Relaxed structures: ScNbO4

Films of ScNbO4 with (110) faces were cut to different thicknesses. Each has the bulk's composition, and bare surfaces. The in-plane lattice was held at the bulk's, and all atoms relaxed.

The (110) surface of ScNbO4 (P2/c), 3.7 Å film, relaxed in HSE06:
12
Lattice="5.0822 -0.0016 0 -0.0956 7.4391 0 0 0 15.5583" pbc="T T F"
O 2.658 7.205 6.623
O 0.178 6.002 6.835
O 0.241 2.094 6.934
O 2.744 4.429 6.926
Sc 0.827 4.016 7.11
Nb 3.555 5.909 7.693
Nb 1.338 0.318 7.865
Sc 4.067 2.211 8.449
O 2.15 1.799 8.632
O 4.652 4.133 8.625
O 4.716 0.225 8.724
O 2.14 6.462 8.935

The (110) surface of ScNbO4 (P2/c), 3.7 Å film, relaxed in PBEsol:
12
Lattice="5.0721 0 0 -0.0931 7.429 0 0 0 15.5583" pbc="T T F"
O 2.658 7.17 6.606
O 0.198 5.993 6.839
O 0.212 2.092 6.909
O 2.759 4.389 6.968
Sc 0.839 4.001 7.128
Nb 3.56 5.904 7.722
Nb 1.326 0.317 7.837
Sc 4.047 2.22 8.43
O 2.127 1.831 8.59
O 4.674 4.128 8.65
O 4.688 0.227 8.72
O 2.135 6.48 8.953

The (110) surface of ScNbO4 (P2/c), 3.7 Å film, relaxed in r2SCAN:
12
Lattice="5.0928 0.0008 0 -0.0922 7.4559 0 0 0 15.5583" pbc="T T F"
O 2.67 7.204 6.609
O 0.201 6.006 6.843
O 0.202 2.11 6.897
O 2.787 4.401 6.969
Sc 0.856 4 7.139
Nb 3.578 5.929 7.699
Nb 1.329 0.315 7.859
Sc 4.051 2.244 8.419
O 2.12 1.843 8.59
O 4.706 0.238 8.715
O 4.705 4.134 8.661
O 2.145 6.496 8.949

The (110) surface of ScNbO4 (P2/c), 7.3 Å film, relaxed in HSE06:
24
Lattice="5.0822 -0.0016 0 -0.0956 7.4391 0 0 0 19.2233" pbc="T T F"
O 4.705 3.014 6.516
O 2.582 6.522 6.702
O 2.037 1.862 7.194
Sc 1.139 3.854 7.178
O 0.214 5.726 7.351
Nb 1.39 0.144 7.524
O 4.649 0.516 8.087
Sc 3.844 2.413 8.098
O 2.936 4.346 8.24
Nb 3.713 6.007 8.35
O 0.427 3.331 9.092
O 2.047 7.133 9.129
O 2.752 2.209 10.094
O 4.373 6.011 10.131
Nb 1.087 3.335 10.873
O 1.864 4.996 10.983
O 0.246 1.387 11.137
Sc 0.956 6.929 11.125
Nb 3.505 1.758 11.699
O 4.586 3.616 11.872
O 2.858 0.041 12.029
Sc 3.66 5.488 12.045
O 2.217 2.82 12.521
O 0.094 6.328 12.707

The (110) surface of ScNbO4 (P2/c), 7.3 Å film, relaxed in PBEsol:
24
Lattice="5.0721 0 0 -0.0931 7.429 0 0 0 19.2233" pbc="T T F"
O 4.685 3.016 6.51
O 2.587 6.499 6.707
O 2.028 1.866 7.18
Sc 1.136 3.851 7.18
O 0.214 5.723 7.335
Nb 1.386 0.142 7.539
O 4.633 0.519 8.107
Sc 3.833 2.411 8.093
O 2.919 4.324 8.26
Nb 3.703 5.995 8.36
O 0.416 3.34 9.07
O 2.058 7.127 9.152
O 2.735 2.204 10.071
O 4.376 5.991 10.153
Nb 1.09 3.336 10.863
O 1.873 5.007 10.964
O 0.253 1.383 11.116
Sc 0.96 6.92 11.131
Nb 3.5 1.76 11.684
O 4.579 3.608 11.888
O 2.858 0.036 12.043
Sc 3.657 5.48 12.044
O 2.206 2.832 12.516
O 0.108 6.315 12.713

The (110) surface of ScNbO4 (P2/c), 7.3 Å film, relaxed in r2SCAN:
24
Lattice="5.0928 0.0008 0 -0.0922 7.4559 0 0 0 19.2233" pbc="T T F"
O 4.706 3.029 6.502
O 2.582 6.52 6.701
O 2.037 1.871 7.181
Sc 1.141 3.869 7.161
O 0.205 5.736 7.346
Nb 1.385 0.147 7.527
O 4.648 0.523 8.096
Sc 3.848 2.422 8.092
O 2.929 4.345 8.257
Nb 3.714 6.014 8.363
O 0.423 3.347 9.073
O 2.052 7.155 9.143
O 2.762 2.21 10.081
O 4.391 6.018 10.15
Nb 1.1 3.351 10.861
O 1.885 5.02 10.966
O 0.258 1.387 11.127
Sc 0.966 6.944 11.132
Nb 3.521 1.763 11.697
O 4.609 3.629 11.877
O 2.869 0.039 12.042
Sc 3.673 5.496 12.062
O 2.232 2.845 12.522
O 0.108 6.336 12.722

The (110) surface of ScNbO4 (P2/c), 11.0 Å film, relaxed in HSE06:
36
Lattice="5.0822 -0.0016 0 -0.0956 7.4391 0 0 0 22.8883" pbc="T T F"
O 4.643 2.99 6.591
O 2.614 6.573 6.664
O 2.039 1.888 7.205
Sc 1.1 3.83 7.156
O 0.224 5.745 7.282
Nb 1.393 0.173 7.471
O 4.671 0.536 8.073
Sc 3.812 2.426 8.241
O 2.912 4.394 8.23
Nb 3.737 6.025 8.3
O 0.415 3.372 9.075
O 2.069 7.159 9.084
O 4.451 6.038 10.079
O 2.758 2.326 10.24
Nb 1.166 3.259 10.8
Sc 1.05 7.008 10.95
O 0.211 1.372 11.044
O 1.874 4.995 11.01
O 4.59 3.645 11.844
O 2.927 0.022 11.879
Sc 3.656 5.449 11.939
Nb 3.635 1.759 12.089
O 2.042 2.691 12.648
O 0.255 6.418 12.809
O 4.385 1.645 13.814
O 2.636 5.297 13.804
Sc 0.989 2.591 14.648
Nb 0.968 6.432 14.588
O 1.889 0.624 14.658
O 0.13 4.481 14.815
Nb 3.408 4.845 15.417
O 4.481 6.711 15.606
Sc 3.7 1.187 15.732
O 2.762 3.129 15.684
O 2.091 5.884 16.224
O 0.157 2.028 16.298

The (110) surface of ScNbO4 (P2/c), 11.0 Å film, relaxed in PBEsol:
36
Lattice="5.0721 0 0 -0.0931 7.429 0 0 0 22.8883" pbc="T T F"
O 4.616 2.986 6.596
O 2.62 6.547 6.669
O 2.028 1.891 7.195
Sc 1.092 3.822 7.164
O 0.225 5.738 7.264
Nb 1.387 0.166 7.485
O 4.654 0.538 8.089
Sc 3.795 2.421 8.247
O 2.888 4.369 8.256
Nb 3.725 6.009 8.304
O 0.401 3.379 9.065
O 2.079 7.152 9.105
O 4.453 6.025 10.09
O 2.76 2.312 10.238
Nb 1.166 3.256 10.799
O 0.212 1.369 11.034
O 1.876 5 11.002
Sc 1.047 6.999 10.956
O 2.917 0.012 11.887
O 4.581 3.643 11.854
Sc 3.653 5.442 11.932
Nb 3.627 1.756 12.089
O 2.033 2.7 12.65
O 0.247 6.416 12.798
O 4.391 1.633 13.823
O 2.62 5.289 13.784
O 1.904 0.644 14.633
Sc 0.998 2.591 14.641
Nb 0.975 6.432 14.584
O 0.139 4.474 14.799
Nb 3.406 4.846 15.403
O 4.475 6.703 15.625
Sc 3.701 1.19 15.724
O 2.765 3.121 15.693
O 2.08 5.894 16.22
O 0.177 2.026 16.293

The (110) surface of ScNbO4 (P2/c), 11.0 Å film, relaxed in r2SCAN:
36
Lattice="5.0928 0.0008 0 -0.0922 7.4559 0 0 0 22.8883" pbc="T T F"
O 4.638 2.998 6.58
O 2.617 6.575 6.652
Sc 1.096 3.839 7.139
O 2.037 1.898 7.19
O 0.218 5.754 7.266
Nb 1.387 0.174 7.463
O 4.671 0.542 8.075
Sc 3.81 2.431 8.241
O 2.9 4.392 8.242
Nb 3.738 6.03 8.299
O 0.404 3.39 9.062
O 2.075 7.18 9.087
O 4.467 6.048 10.083
O 2.766 2.324 10.234
Nb 1.17 3.271 10.792
Sc 1.053 7.026 10.948
O 0.211 1.373 11.035
O 1.886 5.015 11
O 2.928 0.017 11.888
O 4.602 3.658 11.853
Sc 3.668 5.461 11.94
Nb 3.643 1.76 12.096
O 2.047 2.707 12.654
O 0.254 6.439 12.805
O 4.409 1.641 13.827
O 2.646 5.307 13.802
O 1.913 0.639 14.646
Sc 1.003 2.6 14.648
Nb 0.983 6.457 14.589
O 0.142 4.489 14.813
Nb 3.426 4.857 15.425
O 4.503 6.733 15.623
Sc 3.717 1.192 15.749
O 2.776 3.134 15.699
O 2.104 5.912 16.237
O 0.175 2.033 16.308
